Relaxed structures: RbOs2O6

In RbOs2O6, every O atom was replaced by C, S or Se. Each began in the structure of RbOs2O6, and the atoms and the lattice relaxed within its symmetry.

RbOs2O6 (Fd-3m), relaxed in r2SCAN+rVV10 (VASP):
{"group": "Fd-3m", "origin": 2, "cell": {"a": 10.127}, "sites": [["O", "48f", 0.066, 0.375, 0.875], ["Os", "16d", 0, 0, 0.5], ["Rb", "8a", 0.125, 0.125, 0.125]]}

RbOs2O6 (Fd-3m), relaxed in PBE (CP2K):
{"group": "Fd-3m", "origin": 2, "cell": {"a": 10.191}, "sites": [["O", "48f", 0.0646, 0.375, 0.375], ["Os", "16c", 0, 0, 0], ["Rb", "8b", 0.125, 0.125, 0.625]]}

RbOs2C6 (Fd-3m), unstable to distortion according to a learned potential, relaxed in r2SCAN+rVV10 (VASP):
{"group": "Fd-3m", "origin": 2, "cell": {"a": 11.069}, "sites": [["C", "48f", 0.0264, 0.375, 0.875], ["Os", "16d", 0, 0, 0.5], ["Rb", "8a", 0.125, 0.125, 0.125]]}

RbOs2S6 (Fd-3m), unstable to distortion according to a learned potential, relaxed in r2SCAN+rVV10 (VASP):
{"group": "Fd-3m", "origin": 2, "cell": {"a": 11.959}, "sites": [["Os", "16c", 0, 0, 0], ["Rb", "8b", 0.125, 0.125, 0.625], ["S", "48f", 0.081, 0.375, 0.375]]}

RbOs2Se6 (Fd-3m), unstable to distortion according to a learned potential, relaxed in r2SCAN+rVV10 (VASP):
{"group": "Fd-3m", "origin": 2, "cell": {"a": 12.499}, "sites": [["Os", "16c", 0, 0, 0], ["Rb", "8b", 0.125, 0.125, 0.625], ["Se", "48f", 0.0857, 0.375, 0.375]]}

RbOs2Se6 (Fd-3m), unstable to distortion according to a learned potential, relaxed in PBE (CP2K):
{"group": "Fd-3m", "origin": 2, "cell": {"a": 12.716}, "sites": [["Os", "16d", 0, 0, 0.5], ["Rb", "8a", 0.125, 0.125, 0.125], ["Se", "48f", 0.083, 0.375, 0.875]]}

RbOs2C6 (Fd-3m), held on the lattice of RbOs2O6, spin-polarized, relaxed in PBEsol (VASP):
{"group": "Fd-3m", "origin": 2, "cell": {"a": 10.146}, "sites": [["C", "48f", 0.0611, 0.375, 0.875], ["Os", "16d", 0, 0, 0.5], ["Rb", "8a", 0.125, 0.125, 0.125]]}
